Relaxed structures: SiGe3

One point defect at a time was put into SiGe3: Ge vacancy (site 1 of 3); Ge vacancy (site 2 of 3); Ge vacancy (site 3 of 3). The perfect cell has 32 atoms. Its lattice was held, and the atoms relaxed.

A neutral Ge vacancy (site 1 of 3) in SiGe3 (P-6m2), 32-atom cell, spin-polarized, relaxed in PBEsol (GPAW):
{"group": "P3m1", "cell": {"a": 7.931, "c": 13.018}, "sites": [["Ge", "1a", 0, 0, 0.1009], ["Ge", "1a", 0, 0, 0.9099], ["Ge", "1b", "1/3", "2/3", 0.3269], ["Ge", "1b", "1/3", "2/3", 0.651], ["Ge", "1b", "1/3", "2/3", 0.8393], ["Ge", "3d", 0.0031, 0.5016, 0.9124], ["Ge", "3d", 0.0408, 0.5204, 0.1059], ["Ge", "3d", 0.3324, 0.1662, 0.6517], ["Ge", "3d", 0.3326, 0.1663, 0.3456], ["Ge", "3d", 0.3336, 0.1668, 0.8431], ["Ge", "3d", 0.3408, 0.1704, 0.1563], ["Si", "1c", "2/3", "1/3", 0.4076], ["Si", "1c", "2/3", "1/3", 0.5904], ["Si", "3d", 0.1677, 0.3355, 0.5873], ["Si", "3d", 0.1692, 0.3384, 0.4026]]}

A neutral Ge vacancy (site 2 of 3) in SiGe3 (P-6m2), 32-atom cell, relaxed in PBEsol (GPAW):
{"group": "P3m1", "cell": {"a": 7.931, "c": 13.018}, "sites": [["Ge", "1a", 0, 0, 0.3218], ["Ge", "1a", 0, 0, 0.6448], ["Ge", "1a", 0, 0, 0.8331], ["Ge", "1c", "2/3", "1/3", 0.0949], ["Ge", "1c", "2/3", "1/3", 0.9039], ["Ge", "3d", 0.0002, 0.5001, 0.8371], ["Ge", "3d", 0.0079, 0.504, 0.1497], ["Ge", "3d", 0.1454, 0.2908, 0.1002], ["Ge", "3d", 0.165, 0.3299, 0.9065], ["Ge", "3d", 0.5002, 0.0005, 0.3391], ["Ge", "3d", 0.5004, 0.0008, 0.6456], ["Si", "1b", "1/3", "2/3", 0.4015], ["Si", "1b", "1/3", "2/3", 0.5844], ["Si", "3d", 0.329, 0.1645, 0.3964], ["Si", "3d", 0.3311, 0.1656, 0.5812]]}

A neutral Ge vacancy (site 3 of 3) in SiGe3 (P-6m2), 32-atom cell, relaxed in PBEsol (GPAW):
{"group": "P3m1", "cell": {"a": 7.931, "c": 13.018}, "sites": [["Ge", "1a", 0, 0, 0.9237], ["Ge", "1b", "1/3", "2/3", 0.1566], ["Ge", "1b", "1/3", "2/3", 0.3469], ["Ge", "1b", "1/3", "2/3", 0.6519], ["Ge", "1b", "1/3", "2/3", 0.8409], ["Ge", "3d", 0.0013, 0.5006, 0.91], ["Ge", "3d", 0.2872, 0.1436, 0.1479], ["Ge", "3d", 0.3296, 0.1648, 0.3408], ["Ge", "3d", 0.3303, 0.1652, 0.8458], ["Ge", "3d", 0.3319, 0.1659, 0.6541], ["Ge", "3d", 0.5037, 0.0074, 0.1008], ["Si", "1c", "2/3", "1/3", 0.4025], ["Si", "1c", "2/3", "1/3", 0.5895], ["Si", "3d", 0.1658, 0.3316, 0.4076], ["Si", "3d", 0.1662, 0.3324, 0.5907]]}
